Relaxed structures: Nb3Mo3C5N

The amount of Bi in Nb3Mo3C5N was varied, by putting it in place of one Nb atom in cells of 36 and 24 atoms. In each cell the atoms and the lattice relaxed.

Nb3Mo3C5N (P31m), relaxed in PBEsol (VASP):
{"group": "P31m", "cell": {"a": 5.128, "c": 5.692}, "sites": [["C", "2b", "1/3", "2/3", 0.2586], ["C", "3c", 0, 0.3351, 0.7406], ["Mo", "3c", 0, 0.6513, 0.5023], ["N", "1a", 0, 0, 0.248], ["Nb", "3c", 0, 0.6718, 0.002]]}

Bi substituting for Nb in Nb3Mo3C5N (P31m), 11.1% Bi, relaxed in r2SCAN (VASP):
36
Lattice="-0.0132 5.2237 5.7455 -4.5305 -2.6004 5.7455 4.5445 -2.6238 5.7459" pbc="T T T"
Bi 0.001 0 0.014
Mo -0.13 0.075 2.918
C -1.522 -0.865 4.273
C -0.012 1.75 4.273
N 1.506 -0.87 4.392
Nb 1.463 -2.584 5.726
Nb 0.021 -0.012 5.73
Nb 2.97 0.025 5.726
C 0.013 -1.764 7.24
C -1.505 0.869 7.24
C 1.535 0.871 7.24
C -2.89 -1.664 7.351
C 2.958 -1.708 7.383
C -0.004 3.334 7.351
Mo 1.501 -2.769 8.594
Mo -1.401 -2.508 8.589
Mo -3.026 -0.07 8.608
Mo -0.095 0.055 8.59
Mo 3.149 0.084 8.594
Mo 1.471 2.468 8.589
Mo -1.453 2.656 8.608
C -0.008 -3.353 9.903
N -2.824 1.63 9.932
C 2.9 1.683 9.903
C -1.515 -0.88 10.003
C 0.004 1.752 10.003
N 1.518 -0.876 10.108
Nb 1.547 -2.543 11.48
Nb 2.976 -0.068 11.48
Nb -2.995 0.007 11.461
Nb 0.032 -0.018 11.469
Nb -1.503 2.591 11.461
C 0.005 -1.743 12.969
C -1.502 0.867 12.956
C 1.512 0.867 12.969
Mo -0.135 0.078 14.262

Bi substituting for Nb in Nb3Mo3C5N (P31m), 11.1% Bi, relaxed in PBEsol (VASP):
36
Lattice="-0.0067 5.1435 5.759 -4.4577 -2.566 5.759 4.4576 -2.5736 5.7555" pbc="T T T"
Bi -0.006 0.003 0.037
Mo -0.07 0.04 2.943
C -1.488 -0.855 4.288
N 1.475 -0.852 4.337
C -0.004 1.716 4.288
Nb 1.445 -2.553 5.745
Nb 2.933 0.025 5.745
Nb 0.016 -0.009 5.753
C -0.01 -1.735 7.247
C 1.497 0.876 7.247
C -1.478 0.853 7.251
C 2.895 -1.671 7.388
C -2.837 -1.627 7.351
C -0.01 3.27 7.351
Mo 1.467 -2.637 8.626
Mo -1.456 -2.532 8.622
Mo -2.976 -0.026 8.632
Mo -0.032 0.018 8.63
Mo 3.017 0.048 8.626
Mo 1.465 2.527 8.622
Mo -1.465 2.59 8.632
C -0.011 -3.306 9.92
N -2.826 1.632 9.909
C 2.858 1.662 9.92
C -1.498 -0.865 10.025
C 0 1.73 10.025
N 1.486 -0.858 10.073
Nb 1.506 -2.519 11.508
Nb -2.957 -0.004 11.501
Nb 0.013 -0.008 11.502
Nb 2.935 -0.044 11.508
Nb -1.475 2.563 11.501
C -0.017 -1.717 12.988
C -1.472 0.85 12.986
C 1.478 0.873 12.988
Mo -0.057 0.033 14.325

Bi substituting for Nb in Nb3Mo3C5N (P31m), 16.7% Bi, relaxed in r2SCAN (VASP):
24
Lattice="-0.0072 5.2567 -0.0097 -4.5632 2.6346 -0.0194 0.0377 -0.0218 11.5289" pbc="T T T"
Bi -0.001 0 0.024
C -2.819 3.59 1.583
C -4.525 5.903 1.573
C -1.566 0.904 1.675
Mo -1.354 2.676 2.868
Mo -3.002 5.091 2.858
Mo -0.1 0.058 2.994
C -4.546 4.379 4.284
C -1.509 4.369 4.294
N -3.038 1.754 4.449
Nb -4.526 2.613 5.741
Nb -1.538 2.613 5.749
Nb -3.039 5.283 5.74
C -1.497 0.864 7.219
C -3.038 3.501 7.206
C 0.004 3.503 7.216
Mo -0.098 0.057 8.509
Mo -1.453 2.705 8.602
Mo -3.076 5.163 8.593
N -2.848 1.644 9.851
C 0.003 1.938 9.918
C -1.685 4.285 9.908
Nb -1.539 2.559 11.489
Nb -2.993 5.31 11.479

Bi substituting for Nb in Nb3Mo3C5N (P31m), 16.7% Bi, relaxed in PBEsol (VASP):
24
Lattice="0.0017 5.1718 -0.0026 -4.4763 2.5844 -0.0051 0.0098 -0.0057 11.5532" pbc="T T T"
Bi 0 0 0.052
C -2.791 3.549 1.591
C -4.467 5.814 1.589
C -1.571 0.907 1.653
Mo -1.413 2.618 2.895
Mo -2.972 5.086 2.893
Mo -0.051 0.029 3.006
C -4.47 4.305 4.308
C -1.485 4.306 4.311
N -2.993 1.728 4.383
Nb -4.461 2.576 5.773
Nb -1.513 2.573 5.766
Nb -2.983 5.196 5.763
C -1.476 0.852 7.236
C -0.006 3.449 7.239
C -2.988 3.452 7.236
Mo -0.04 0.023 8.561
Mo -1.47 2.622 8.626
Mo -3.004 5.134 8.623
N -2.841 1.64 9.891
C 0.001 1.9 9.944
C -1.643 4.222 9.941
Nb -1.503 2.556 11.53
Nb -2.964 5.196 11.528
